Relaxed structures: CdZnS2

One point defect at a time was put into CdZnS2: S vacancy (next to 3 Cd and 1 Zn); Cd-on-Zn antisite; O interstitial. The perfect cell has 36 atoms. Its lattice was held, and the atoms relaxed.

A neutral S vacancy (next to 3 Cd and 1 Zn) in CdZnS2 (P3m1), 36-atom cell, relaxed in PBEsol (VASP):
{"group": "R3m", "cell": {"a": 11.82, "c": 19.603}, "sites": [["Cd", "9b", 0.1669, 0.0834, 0.942], ["Cd", "9b", 0.2188, 0.4377, 0.2768], ["Cd", "9b", 0.2203, 0.4406, 0.9487], ["S", "3a", 0, 0, 0.2342], ["S", "3a", 0, 0, 0.5653], ["S", "9b", 0.2183, 0.1092, 0.0742], ["S", "9b", 0.2212, 0.4425, 0.4078], ["S", "9b", 0.2214, 0.4429, 0.0784], ["S", "18c", 0.0154, 0.3444, 0.5652], ["Zn", "3a", 0, 0, 0.1157], ["Zn", "3a", 0, 0, 0.4465], ["Zn", "3a", 0, 0, 0.7498], ["Zn", "18c", 0.006, 0.3368, 0.78]]}

A neutral Cd-on-Zn antisite in CdZnS2 (P3m1), 36-atom cell, relaxed in PBEsol (VASP):
{"group": "R3m", "cell": {"a": 11.82, "c": 19.603}, "sites": [["Cd", "3a", 0, 0, 0.7769], ["Cd", "9b", 0.2206, 0.4413, 0.6159], ["Cd", "9b", 0.2209, 0.4419, 0.2777], ["Cd", "9b", 0.222, 0.111, 0.2805], ["S", "3a", 0, 0, 0.2294], ["S", "3a", 0, 0, 0.563], ["S", "3a", 0, 0, 0.904], ["S", "9b", 0.2151, 0.4303, 0.4054], ["S", "9b", 0.2216, 0.1108, 0.4086], ["S", "9b", 0.2219, 0.4439, 0.7435], ["S", "18c", 0.0007, 0.3321, 0.8954], ["Zn", "3a", 0, 0, 0.1112], ["Zn", "3a", 0, 0, 0.4448], ["Zn", "18c", 0.0023, 0.3339, 0.1109]]}

A neutral O interstitial in CdZnS2 (P3m1), 36-atom cell, relaxed in PBEsol (VASP):
37
Lattice="0 6.8243 6.5342 -5.91 3.4122 -6.5342 -5.91 -3.4122 6.5342" pbc="T T T"
Cd -5.954 3.415 -3.192
S -5.901 3.409 -0.687
Zn -9.873 1.075 -0.02
Zn -5.936 1.13 0.009
Zn -2.039 1.201 0.041
Zn -3.916 4.482 0.025
Zn -7.862 4.567 -0.017
Zn -6.178 8.145 0.115
S -9.837 0.961 2.28
S -5.922 1.132 2.326
S -3.883 4.543 2.329
S -7.749 4.591 2.282
S -2.003 1.157 2.356
S -5.927 7.952 2.367
Cd -9.657 3.272 3.061
Cd -7.838 -0.078 3.34
Cd -3.96 -0.004 3.349
Cd -5.837 3.397 3.338
Cd -3.926 6.821 3.324
Cd -1.9 3.435 3.361
Cd -7.91 6.82 3.359
O -10.7 4.171 5.456
S -9.421 3.195 5.619
S -7.845 0.014 5.844
S -5.821 3.36 5.842
S -3.967 6.836 5.848
S -3.901 -0.041 5.859
S -2.052 3.425 5.857
S -7.882 6.772 5.858
Zn -5.858 1.101 6.568
Zn -7.723 4.511 6.571
Zn -3.955 4.566 6.576
S -5.804 1.059 8.868
S -7.822 4.478 8.871
S -3.961 4.545 8.891
Cd -5.872 3.306 9.913
S -6.018 3.53 12.397
